Relaxed structures from a DFT study of Ca on Pb's site in PbZrO3 (Pbam)

They can include metastable forms and reference structures, such as a clean host or a free molecule. Learned potentials proposed many of the starting structures, and made any amorphous part.

A periodic cell (1 Ca, 48 O, 15 Pb and 16 Zr atoms, charge +1, net moment 1 μB), relaxed in DD-RSH-CAM:
80
Lattice="-5.9157 0 8.2202 5.9157 0 8.2202 0 11.8259 0" pbc="T T T"
O 0.243 2.75 1.942
O -0.234 9.051 1.904
Zr -1.404 7.329 2.021
Zr 1.413 4.436 2.073
O 0.012 5.911 2.216
O -0.022 11.789 2.536
Pb 1.876 7.394 4.045
Pb -0.935 10.258 3.973
Ca 1.026 1.602 4.146
O -1.38 1.842 4.111
O 1.68 3.977 4.108
Pb -1.851 4.327 4.147
O -1.618 7.918 4.116
O 1.302 9.944 4.097
O -0.145 11.686 5.665
O 2.919 5.92 5.843
O -2.983 5.977 5.819
O 2.747 0.164 5.919
O -0.049 5.858 5.996
O -3.077 0.095 6.074
Zr -1.585 1.434 6.126
Zr 1.398 4.455 6.139
Zr 1.549 10.362 6.148
Zr 4.322 1.403 6.152
O 0.286 2.704 6.249
Zr -1.402 7.353 6.179
Zr -4.378 10.391 6.155
O -2.721 3.127 6.318
O 3.208 3.127 6.324
O -3.116 8.805 6.418
O 2.817 8.809 6.381
O -0.118 8.93 6.451
O -1.179 1.32 8.192
O 4.706 1.332 8.219
Pb -4.783 1.654 8.176
Pb 1.144 1.661 8.221
Pb 4.089 4.25 8.178
Pb -1.832 4.259 8.248
O -4.178 4.567 8.218
O 1.748 4.564 8.204
O -1.754 7.176 8.213
O 4.186 7.221 8.225
Pb -4.072 7.563 8.182
Pb 1.817 7.572 8.211
Pb -1.112 10.167 8.211
Pb 4.789 10.167 8.189
O -4.732 10.576 8.242
O 1.209 10.618 8.192
O 0.196 2.843 10.117
O -2.746 3.088 10.07
O 3.171 3.107 10.095
O 2.729 8.742 10.071
O -3.145 8.761 10.067
O -0.189 8.978 10.056
Zr -1.539 1.444 10.269
Zr 4.367 1.469 10.308
Zr 1.421 4.469 10.279
Zr -1.395 7.33 10.274
Zr -4.322 10.399 10.258
Zr 1.564 10.423 10.261
O 0.039 5.934 10.38
O 3.003 11.8 10.399
O -3.029 0.08 10.469
O -2.974 5.905 10.591
O 2.968 5.97 10.634
O -0.046 11.791 10.555
O -1.339 1.786 12.328
O 1.657 4.109 12.327
Pb 1.854 7.469 12.252
O -1.642 7.691 12.319
O 1.297 10.06 12.323
Pb -1.067 10.322 12.263
Pb 1.08 1.619 12.408
Pb -1.858 4.331 12.379
O -0.104 11.769 14.103
O -0.036 5.883 14.267
Zr 1.414 4.508 14.374
Zr -1.408 7.354 14.36
O 0.238 2.798 14.492
O -0.151 8.949 14.605

A periodic cell (1 Ca, 48 O, 15 Pb and 16 Zr atoms, charge +2), relaxed in DD-RSH-CAM:
80
Lattice="-5.9157 0 8.2202 5.9157 0 8.2202 0 11.8259 0" pbc="T T T"
O 0.143 2.904 1.76
O -0.244 9.036 1.872
Zr 1.423 4.452 2.064
Zr -1.351 7.335 2.091
O 0.183 6.05 2.172
O 0.029 0.144 2.531
Pb 1.864 7.501 3.929
Pb -1.142 10.368 4.005
O -1.389 2.358 4.079
O 1.684 3.952 4.087
O -1.669 7.768 4.091
O 1.289 10.017 4.096
Ca 1.127 1.572 4.272
Pb -2.012 4.423 4.476
O -0.391 5.527 5.622
O -0.095 0.048 5.684
O -3.039 5.905 5.755
O 2.821 5.954 5.85
O 2.747 0.182 5.916
O -3.023 0.107 5.991
Zr 1.365 4.454 6.12
Zr -1.485 7.424 6.101
Zr 1.506 10.396 6.111
Zr 4.328 1.406 6.161
Zr -1.508 1.452 6.199
Zr -4.377 10.423 6.166
O 0.309 2.72 6.325
O 3.161 3.127 6.33
O -2.646 3.248 6.279
O -3.131 8.746 6.315
O -0.159 8.928 6.358
O 2.812 8.854 6.363
O 4.696 1.266 8.219
O -1.255 1.355 8.192
Pb -4.801 1.644 8.238
Pb 4.055 4.307 8.184
O -4.153 4.615 8.203
O 1.686 4.702 8.192
O -1.717 7.216 8.197
Pb 1.793 7.616 8.194
Pb 4.783 10.164 8.152
O 1.211 10.534 8.207
O -4.715 10.565 8.234
Pb 1.198 1.642 8.264
Pb -1.822 4.299 8.307
O 4.09 7.179 8.273
Pb -4.092 7.582 8.298
Pb -1.115 10.135 8.279
O 3.002 2.968 9.854
O 0.16 2.885 10.104
O -2.789 3.062 10.066
O -3.189 8.76 10.131
O -0.23 9.024 10.123
O 2.664 8.639 10.153
Zr -1.542 1.45 10.287
Zr 4.389 1.538 10.268
Zr 1.453 4.393 10.288
Zr -1.338 7.283 10.275
Zr 1.582 10.448 10.269
Zr -4.39 10.464 10.302
O 0.196 6.001 10.392
O -2.973 0.037 10.472
O -2.879 5.879 10.538
O -0.002 11.813 10.516
O 3.043 11.807 10.456
O 3.32 5.551 10.926
Pb -1.104 10.261 12.203
O -1.344 1.796 12.336
Pb 1.798 7.596 12.259
O -1.622 7.685 12.317
O 1.301 10.048 12.326
O 1.668 4.027 12.372
Pb -1.885 4.332 12.413
Pb 1.103 1.562 12.465
O -0.068 11.783 14.113
O -0.132 5.864 14.307
Zr 1.294 4.519 14.434
Zr -1.481 7.376 14.374
O 0.22 2.791 14.54
O -0.168 8.938 14.615

A periodic cell (48 O, 16 Pb and 16 Zr atoms), relaxed in DD-RSH-CAM:
80
Lattice="-5.9157 0 8.2202 5.9157 0 8.2202 0 11.8259 0" pbc="T T T"
O -0.001 0.004 1.98
Zr 1.409 4.482 2.007
Zr -1.415 7.352 2.009
O 0.192 2.864 2.143
O -0.004 5.913 2.167
O -0.179 8.956 2.153
Pb -1.841 4.364 3.898
Pb 1.833 7.475 3.887
Pb 1.134 1.8 3.986
Pb -1.138 10.024 3.997
O -1.254 1.553 4.117
O 1.652 4.173 4.116
O -1.659 7.663 4.12
O 1.26 10.279 4.117
O -2.968 5.927 5.952
O 2.961 5.903 5.974
Zr -1.553 1.442 6.119
Zr 4.356 1.443 6.121
Zr -4.36 10.393 6.117
Zr 1.553 10.385 6.119
O 0.212 2.809 6.21
Zr 1.425 4.519 6.154
O -0.005 5.912 6.151
Zr -1.424 7.308 6.16
O -3.167 8.761 6.23
O -0.226 9.025 6.198
O -2.965 0.008 6.256
O -2.782 3.052 6.281
O 3.143 3.055 6.257
O 2.782 8.781 6.285
O 2.977 11.807 6.266
O 0.005 0.006 6.482
Pb -4.794 1.565 7.977
Pb 1.108 1.566 8.021
Pb -1.092 10.29 8.036
Pb 4.774 10.273 7.958
Pb -1.804 4.096 8.141
Pb -4.114 7.737 8.15
O -1.301 1.724 8.232
O 4.616 1.722 8.232
Pb 4.102 4.099 8.152
O -4.201 4.422 8.221
O 1.728 4.409 8.224
O -1.737 7.424 8.22
O 4.203 7.413 8.221
Pb 1.816 7.74 8.162
O -4.621 10.11 8.224
O 1.288 10.107 8.234
O -0.01 11.817 10.133
Zr 1.402 4.489 10.233
Zr -1.404 7.347 10.231
O 2.947 0.01 10.278
Zr -1.528 1.391 10.267
Zr 4.388 1.386 10.261
O 0.202 2.85 10.343
O -2.737 3.115 10.286
O 3.196 3.122 10.282
O -0.015 5.905 10.346
O -3.194 8.709 10.281
O 2.739 8.72 10.28
O -0.207 8.978 10.34
Zr -4.401 10.443 10.256
Zr 1.53 10.434 10.27
O -2.958 11.825 10.274
O -2.967 5.921 10.61
O 2.96 5.909 10.613
Pb 1.147 1.814 12.218
Pb -1.875 4.364 12.161
Pb 1.879 7.47 12.22
Pb -1.153 10.024 12.208
O -1.241 1.539 12.336
O 1.652 4.162 12.333
O -1.666 7.662 12.329
O 1.239 10.292 12.333
O 0.007 5.924 14.33
O 0.226 2.802 14.42
Zr 1.435 4.529 14.37
Zr -1.443 7.294 14.364
O -0.239 9.035 14.413
O -0.003 0.001 14.7
